Relaxed structures: Ba2SnTe3

In Ba2SnTe3, a fraction x of the Ba atoms was replaced by Sr. Every composition used one cell of 12 atoms with 4 of these sites, and the atoms and the lattice relaxed.

Ba2SnTe3 (C2/m), relaxed in PBEsol:
{"group": "C2/m", "cell": {"a": 8.239, "b": 4.759, "c": 11.719, "beta": 90.02}, "sites": [["Ba", "4i", 0.1667, 0.5, 0.6763], ["Sn", "2a", 0, 0, 0], ["Te", "2c", 0, 0, 0.5], ["Te", "4i", 0.1667, 0.5, 0.1467]]}

Ba2SnTe3 (C2/m), relaxed in r2SCAN:
{"group": "C2/m", "cell": {"a": 8.388, "b": 4.844, "c": 11.88, "beta": 90.01}, "sites": [["Ba", "4i", 0.1667, 0.5, 0.6765], ["Sn", "2a", 0, 0, 0], ["Te", "2c", 0, 0, 0.5], ["Te", "4i", 0.1667, 0.5, 0.1467]]}

Ba3SrSn2Te6 (Cm), relaxed in r2SCAN:
{"group": "Cm", "cell": {"a": 24.928, "b": 4.799, "c": 8.403, "beta": 109.6}, "sites": [["Ba", "2a", 0.1595, 0.5, 0.9925], ["Ba", "2a", 0.3338, 0, 0.9996], ["Ba", "2a", 0.3391, 0.5, 0.5076], ["Sn", "2a", 0.0069, 0.5, 0.4955], ["Sn", "2a", 0.4952, 0.5, 0.0106], ["Sr", "2a", 0.164, 0, 0.496], ["Te", "2a", 0.0763, 0, 0.7217], ["Te", "2a", 0.0784, 0.5, 0.2601], ["Te", "2a", 0.2461, 0.5, 0.7391], ["Te", "2a", 0.2482, 0, 0.2546], ["Te", "2a", 0.4252, 0.5, 0.2488], ["Te", "2a", 0.4273, 0, 0.774]]}

BaSrSnTe3 (C2/m), relaxed in r2SCAN:
{"group": "C2/m", "cell": {"a": 24.59, "b": 4.757, "c": 8.402, "beta": 109.63}, "sites": [["Ba", "4i", 0.0906, 0.5, 0.2584], ["Sn", "4i", 0.2437, 0.5, 0.7604], ["Sr", "4i", 0.083, 0, 0.7495], ["Te", "2a", 0, 0, 0], ["Te", "2d", 0, 0.5, 0.5], ["Te", "4i", 0.1702, 0.5, 0.9845], ["Te", "4i", 0.1749, 0, 0.5339]]}

BaSr3Sn2Te6 (Cm), relaxed in r2SCAN:
{"group": "Cm", "cell": {"a": 24.539, "b": 4.715, "c": 8.206, "beta": 109.45}, "sites": [["Ba", "2a", 0.3367, 0, 0.0032], ["Sn", "2a", 0.0047, 0, 0.995], ["Sn", "2a", 0.4981, 0, 0.5043], ["Sr", "2a", 0.1616, 0, 0.4936], ["Sr", "2a", 0.1652, 0.5, 0], ["Sr", "2a", 0.334, 0.5, 0.5013], ["Te", "2a", 0.0782, 0.5, 0.2372], ["Te", "2a", 0.0801, 0, 0.7541], ["Te", "2a", 0.2459, 0.5, 0.7396], ["Te", "2a", 0.2484, 0, 0.255], ["Te", "2a", 0.4225, 0, 0.7437], ["Te", "2a", 0.4248, 0.5, 0.273]]}

Sr2SnTe3 (C2/m), relaxed in PBEsol:
{"group": "C2/m", "cell": {"a": 7.968, "b": 4.603, "c": 11.345, "beta": 90.02}, "sites": [["Sn", "2a", 0, 0, 0], ["Sr", "4i", 0.1666, 0.5, 0.6703], ["Te", "2c", 0, 0, 0.5], ["Te", "4i", 0.1667, 0.5, 0.1572]]}

Sr2SnTe3 (C2/m), relaxed in r2SCAN:
{"group": "C2/m", "cell": {"a": 8.093, "b": 4.674, "c": 11.488, "beta": 90.01}, "sites": [["Sn", "2a", 0, 0, 0], ["Sr", "4i", 0.1666, 0.5, 0.6705], ["Te", "2c", 0, 0, 0.5], ["Te", "4i", 0.1667, 0.5, 0.1575]]}
